Relaxed structures: SrYCoO4

Films of SrYCoO4 with (100) faces were cut to different thicknesses. Each has the bulk's composition, and bare surfaces. Indices refer to the conventional cell of the ordered crystal (I4mm). The in-plane lattice was held at the bulk's, and all atoms relaxed.

SrYCoO4 (I4mm), relaxed in PBEsol:
{"group": "I4mm", "cell": {"a": 3.698, "c": 11.866}, "sites": [["Co", "2a", 0, 0, 0.9925], ["O", "2a", 0, 0, 0.1585], ["O", "2a", 0, 0, 0.8268], ["O", "4b", 0, 0.5, 0.0142], ["Sr", "2a", 0, 0, 0.3567], ["Y", "2a", 0, 0, 0.637]]}

The (100) surface of SrYCoO4 (I4mm), 3.7 Å film, relaxed in PBEsol:
14
Lattice="11.8659 0 0 0 3.6979 0 0 0 14.8491" pbc="T T F"
O 0.255 0 6.14
Sr 10.196 1.849 6.312
O 5.881 0 6.577
O 7.773 1.849 6.661
Co 5.818 1.849 6.89
Y 1.75 1.849 6.979
O 3.925 1.849 7.087
O 9.858 0 7.762
Y 7.683 0 7.87
Co 11.751 0 7.959
O 1.84 0 8.188
O 11.814 1.849 8.272
Sr 4.263 0 8.537
O 6.188 1.849 8.709

The (100) surface of SrYCoO4 (I4mm), 5.5 Å film, relaxed in PBEsol:
21
Lattice="11.8659 0 0 0 3.6979 0 0 0 16.6983" pbc="T T F"
O 0.234 0 6.34
O 5.95 0 6.388
Co 5.909 1.849 6.476
O 3.79 1.849 6.57
Sr 10.128 1.849 6.621
Y 1.723 1.849 6.692
O 7.834 1.849 6.764
Co 0.038 0 8.349
O 1.909 0 8.349
Sr 4.273 0 8.349
Y 7.493 0 8.349
O 9.906 0 8.349
O 0.175 1.849 8.349
O 5.93 1.849 8.349
O 7.834 1.849 9.934
Y 1.723 1.849 10.006
O 3.79 1.849 10.128
Sr 10.128 1.849 10.077
Co 5.909 1.849 10.222
O 5.95 0 10.31
O 0.234 0 10.358

The (100) surface of SrYCoO4 (I4mm), 7.4 Å film, relaxed in PBEsol:
28
Lattice="11.8659 0 0 0 3.6979 0 0 0 18.5474" pbc="T T F"
O 0.205 0 6.245
O 5.94 0 6.452
Sr 10.179 1.849 6.485
Co 5.762 1.849 6.663
O 7.829 1.849 6.739
Y 1.738 1.849 6.827
O 3.865 1.849 6.766
Y 7.558 0 8.054
O 9.859 0 8.117
O 1.891 0 8.204
Co 11.818 0 8.179
Sr 4.252 0 8.433
O 0.146 1.849 8.367
O 6.085 1.849 8.472
O 0.152 0 10.075
Sr 10.185 1.849 10.114
O 6.078 0 10.18
O 7.824 1.849 10.344
O 3.926 1.849 10.43
Co 5.885 1.849 10.368
Y 1.625 1.849 10.494
Y 7.671 0 11.721
O 1.896 0 11.808
O 9.798 0 11.781
Co 11.695 0 11.885
Sr 4.246 0 12.062
O 0.007 1.849 12.095
O 6.138 1.849 12.302

The (100) surface of SrYCoO4 (I4mm), 9.2 Å film, relaxed in PBEsol:
35
Lattice="11.8659 0 0 0 3.6979 0 0 0 20.3966" pbc="T T F"
O 0.24 0 6.299
O 5.974 0 6.411
Co 5.851 1.849 6.544
O 3.835 1.849 6.647
Sr 10.132 1.849 6.577
Y 1.727 1.849 6.773
O 7.831 1.849 6.755
Y 7.545 0 8.249
O 9.876 0 8.222
Co 11.848 0 8.247
O 1.892 0 8.305
Sr 4.266 0 8.324
O 0.157 1.849 8.386
O 6.055 1.849 8.381
O 0.14 0 10.198
O 6.072 0 10.198
Y 1.6 1.849 10.198
O 3.818 1.849 10.198
Co 5.796 1.849 10.198
O 7.818 1.849 10.198
Sr 10.152 1.849 10.198
O 0.157 1.849 12.011
O 6.055 1.849 12.015
O 1.892 0 12.092
Sr 4.266 0 12.073
Y 7.545 0 12.147
Co 11.848 0 12.15
O 9.876 0 12.175
Y 1.727 1.849 13.623
O 7.831 1.849 13.641
O 3.835 1.849 13.75
Sr 10.132 1.849 13.82
Co 5.851 1.849 13.852
O 5.974 0 13.985
O 0.24 0 14.097
